Relaxed structures: ScPt2Zn

In ScPt2Zn, every Zn atom was replaced by Ga or Cd. Each began in the structure of ScPt2Zn, and the atoms and the lattice relaxed within its symmetry.

ScPt2Zn (P4/mmm), relaxed in PBEsol (VASP):
{"group": "P4/mmm", "cell": {"a": 3.308, "c": 5.709}, "sites": [["Pt", "2h", 0.5, 0.5, 0.2608], ["Sc", "1a", 0, 0, 0], ["Zn", "1b", 0, 0, 0.5]]}

ScPt2Zn (P4/mmm), relaxed in LDA (GPAW):
{"group": "P4/mmm", "cell": {"a": 3.275, "c": 5.65}, "sites": [["Pt", "2h", 0.5, 0.5, 0.2611], ["Sc", "1a", 0, 0, 0], ["Zn", "1b", 0, 0, 0.5]]}

ScPt2Zn (P4/mmm), relaxed in rMS-RPBEl (VASP):
{"group": "P4/mmm", "cell": {"a": 3.326, "c": 5.755}, "sites": [["Pt", "2h", 0.5, 0.5, 0.2629], ["Sc", "1a", 0, 0, 0], ["Zn", "1b", 0, 0, 0.5]]}

ScPt2Zn (P4/mmm), relaxed in vdW-DF-cx (SIESTA):
{"group": "P4/mmm", "cell": {"a": 3.313, "c": 5.734}, "sites": [["Pt", "2h", 0.5, 0.5, 0.2596], ["Sc", "1a", 0, 0, 0], ["Zn", "1b", 0, 0, 0.5]]}

ScPt2Ga (P4/mmm), unstable to distortion according to a learned potential, relaxed in PBEsol (VASP):
{"group": "P4/mmm", "cell": {"a": 3.352, "c": 5.683}, "sites": [["Ga", "1b", 0, 0, 0.5], ["Pt", "2h", 0.5, 0.5, 0.2596], ["Sc", "1a", 0, 0, 0]]}

ScPt2Ga (P4/mmm), unstable to distortion according to a learned potential, relaxed in LDA (GPAW):
{"group": "P4/mmm", "cell": {"a": 3.324, "c": 5.63}, "sites": [["Ga", "1b", 0, 0, 0.5], ["Pt", "2h", 0.5, 0.5, 0.2593], ["Sc", "1a", 0, 0, 0]]}

ScPt2Ga (P4/mmm), unstable to distortion according to a learned potential, relaxed in rMS-RPBEl (VASP):
{"group": "P4/mmm", "cell": {"a": 3.375, "c": 5.72}, "sites": [["Ga", "1b", 0, 0, 0.5], ["Pt", "2h", 0.5, 0.5, 0.2618], ["Sc", "1a", 0, 0, 0]]}

ScPt2Ga (P4/mmm), unstable to distortion according to a learned potential, relaxed in vdW-DF-cx (SIESTA):
{"group": "P4/mmm", "cell": {"a": 3.368, "c": 5.721}, "sites": [["Ga", "1b", 0, 0, 0.5], ["Pt", "2h", 0.5, 0.5, 0.2575], ["Sc", "1a", 0, 0, 0]]}

ScPt2Cd (P4/mmm), relaxed in PBEsol (VASP):
{"group": "P4/mmm", "cell": {"a": 3.402, "c": 5.864}, "sites": [["Cd", "1b", 0, 0, 0.5], ["Pt", "2h", 0.5, 0.5, 0.2459], ["Sc", "1a", 0, 0, 0]]}

ScPt2Cd (P4/mmm), relaxed in LDA (GPAW):
{"group": "P4/mmm", "cell": {"a": 3.368, "c": 5.788}, "sites": [["Cd", "1b", 0, 0, 0.5], ["Pt", "2h", 0.5, 0.5, 0.2473], ["Sc", "1a", 0, 0, 0]]}

ScPt2Cd (P4/mmm), relaxed in rMS-RPBEl (VASP):
{"group": "P4/mmm", "cell": {"a": 3.43, "c": 5.901}, "sites": [["Cd", "1b", 0, 0, 0.5], ["Pt", "2h", 0.5, 0.5, 0.2473], ["Sc", "1a", 0, 0, 0]]}

ScPt2Cd (P4/mmm), relaxed in vdW-DF-cx (SIESTA):
{"group": "P4/mmm", "cell": {"a": 3.4, "c": 5.917}, "sites": [["Cd", "1b", 0, 0, 0.5], ["Pt", "2h", 0.5, 0.5, 0.2444], ["Sc", "1a", 0, 0, 0]]}

ScPt2Cd (P4/mmm), held on the lattice of ScPt2Zn, relaxed in PBEsol (VASP):
{"group": "P4/mmm", "cell": {"a": 3.308, "c": 5.709}, "sites": [["Cd", "1b", 0, 0, 0.5], ["Pt", "2h", 0.5, 0.5, 0.2468], ["Sc", "1a", 0, 0, 0]]}

ScPt2Cd (P4/mmm), held on the lattice of ScPt2Zn, relaxed in LDA (GPAW):
{"group": "P4/mmm", "cell": {"a": 3.275, "c": 5.65}, "sites": [["Cd", "1b", 0, 0, 0.5], ["Pt", "2h", 0.5, 0.5, 0.2478], ["Sc", "1a", 0, 0, 0]]}

ScPt2Cd (P4/mmm), held on the lattice of ScPt2Zn, relaxed in r2SCAN (VASP):
{"group": "P4/mmm", "cell": {"a": 3.332, "c": 5.753}, "sites": [["Cd", "1b", 0, 0, 0.5], ["Pt", "2h", 0.5, 0.5, 0.2471], ["Sc", "1a", 0, 0, 0]]}

ScPt2Cd (P4/mmm), held on the lattice of ScPt2Zn, relaxed in rMS-RPBEl (VASP):
{"group": "P4/mmm", "cell": {"a": 3.326, "c": 5.756}, "sites": [["Cd", "1b", 0, 0, 0.5], ["Pt", "2h", 0.5, 0.5, 0.248], ["Sc", "1a", 0, 0, 0]]}

ScPt2Cd (P4/mmm), held on the lattice of ScPt2Zn, relaxed in vdW-DF-cx (SIESTA):
{"group": "P4/mmm", "cell": {"a": 3.313, "c": 5.734}, "sites": [["Cd", "1b", 0, 0, 0.5], ["Pt", "2h", 0.5, 0.5, 0.246], ["Sc", "1a", 0, 0, 0]]}
